Relaxed structures: Pb3SeTe2

Films of Pb3SeTe2 with (10-10) faces were cut to different thicknesses. Each has the bulk's composition, and bare surfaces. Indices refer to the conventional cell of the ordered crystal (P-3m1). On the cubic axes of the simpler crystal in which Se and Te aren't told apart, (10-10) is of the type {211}. The in-plane lattice was held at the bulk's, and all atoms relaxed.

The (10-10) surface of Pb3SeTe2 (P-3m1), 3.9 Å film, relaxed in PBEsol (VASP):
6
Lattice="4.4756 0 0 0 10.9527 0 0 0 15.5838" pbc="T T F"
Pb 0 4.056 6.643
Te 0 8.922 6.947
Pb 2.238 0 7.792
Se 2.238 5.476 7.792
Te 0 2.031 8.637
Pb 0 6.897 8.94

The (10-10) surface of Pb3SeTe2 (P-3m1), 7.8 Å film, relaxed in PBEsol (VASP):
12
Lattice="4.4756 0 0 0 10.9527 0 0 0 19.4595" pbc="T T F"
Te 0 8.917 6.252
Pb 0 3.854 7.013
Pb 2.238 10.527 7.418
Se 2.238 5.315 7.926
Pb 0 7.412 8.937
Te 0 1.75 9.217
Te 2.238 9.202 10.242
Pb 2.238 3.541 10.523
Se 0 5.638 11.533
Pb 0 0.426 12.041
Pb 2.238 7.099 12.446
Te 2.238 2.036 13.207

The (10-10) surface of Pb3SeTe2 (P-3m1), 11.6 Å film, relaxed in PBEsol (VASP):
18
Lattice="4.4756 0 0 0 10.9527 0 0 0 23.3351" pbc="T T F"
Te 0 8.802 6.412
Pb 0 3.891 6.925
Pb 2.238 10.5 7.519
Se 2.238 5.409 7.848
Pb 0 7.271 9.049
Te 0 1.868 9.094
Te 2.238 9.13 10.301
Pb 2.238 3.804 10.414
Pb 0 0 11.668
Se 0 5.476 11.668
Pb 2.238 7.149 12.921
Te 2.238 1.822 13.034
Te 0 9.085 14.241
Pb 0 3.682 14.286
Se 2.238 5.544 15.487
Pb 2.238 0.452 15.816
Pb 0 7.062 16.41
Te 0 2.15 16.923

The (10-10) surface of Pb3SeTe2 (P-3m1), 15.5 Å film, relaxed in PBEsol (VASP):
24
Lattice="4.4756 0 0 0 10.9527 0 0 0 27.2108" pbc="T T F"
Te 0 8.766 6.427
Pb 0 4.013 6.896
Pb 2.238 10.456 7.57
Se 2.238 5.463 7.903
Te 0 1.875 8.984
Pb 0 7.338 9.091
Pb 2.238 3.691 10.359
Te 2.238 9.149 10.376
Pb 0 0.138 11.712
Se 0 5.426 11.686
Pb 2.238 7.022 12.929
Te 2.238 1.902 13.07
Te 0 9.05 14.14
Pb 0 3.931 14.282
Se 2.238 5.527 15.525
Pb 2.238 10.815 15.499
Te 0 1.804 16.835
Pb 0 7.262 16.852
Pb 2.238 3.614 18.12
Te 2.238 9.078 18.226
Se 0 5.489 19.308
Pb 0 0.496 19.641
Pb 2.238 6.94 20.315
Te 2.238 2.187 20.783
